Cd4Zn2SSe5 (P3m1)

The starting structure is that of CdSe (P6_3mc), with 1/6 of the Se replaced by S and 1/3 of the Cd replaced by Zn in one ordered arrangement.

How was it computed?
We optimised the atoms and lattice with plane-wave r2SCAN in VASP, keeping the symmetry. We then ran the hybrid HSE06@PBE (GPAW) on the result.

Computing times, on virtual CPUs of a shared AMD EPYC server
Method | k-points | One run
r2SCAN (VASP) | 7×7×1 | not given
LAK (VASP) | 7×7×1 | not given
HSE06@PBE (GPAW) | 4×4×1 | 95 s on 4 CPUs
One run is the wall time to compute the 12-atom cell from scratch, at fixed geometry with those k-points, plus any analysis of its bands, orbitals and charges, which differs between methods.

The formation energy's elemental references include the S8 molecule.

What does the calculation predict?
Property | Method and value
Band gap (eV) | r2SCAN gives 1.16, HSE06@PBE gives 1.50
Formation energy (eV/atom) | r2SCAN gives −0.766
Volume per atom (Å³) | r2SCAN gives 26.22
Harmonic-mean electron mass (m_e) | r2SCAN gives 0.113

In r2SCAN the gap is direct; the valence edge is mainly Se p; the conduction edge is mainly Se s, Cd s and Zn s. Local-orbital LDA in the program CP2K disagrees on the band gap, giving 0.39 eV. PBEsol in the program VASP disagrees on the band gap, giving 0.60 eV.

What is known of its stability?
At 0 K, the machine-learned potential MACE-MPA-0 finds no imaginary vibration in a supercell of 48 atoms.

Where are the atoms?
data_Cd4Zn2SSe5
_symmetry_space_group_name_H-M 'P3m1'
_symmetry_Int_Tables_number 156
_cell_length_a 4.185
_cell_length_b 4.185
_cell_length_c 20.748
_cell_angle_alpha 90
_cell_angle_beta 90
_cell_angle_gamma 120
loop_
_atom_site_label
_atom_site_fract_x
_atom_site_fract_y
_atom_site_fract_z
S1 0.6667 0.3333 0.2078
Zn1 0.3333 0.6667 0.4971
Zn2 0.6667 0.3333 0.0039
Se1 0.3333 0.6667 0.7094
Se2 0.6667 0.3333 0.8856
Se3 0.3333 0.6667 0.3789
Se4 0.6667 0.3333 0.5323
Se5 0.3333 0.6667 0.039
Cd1 0.3333 0.6667 0.8368
Cd2 0.6667 0.3333 0.6602
Cd3 0.6667 0.3333 0.3301
Cd4 0.3333 0.6667 0.1672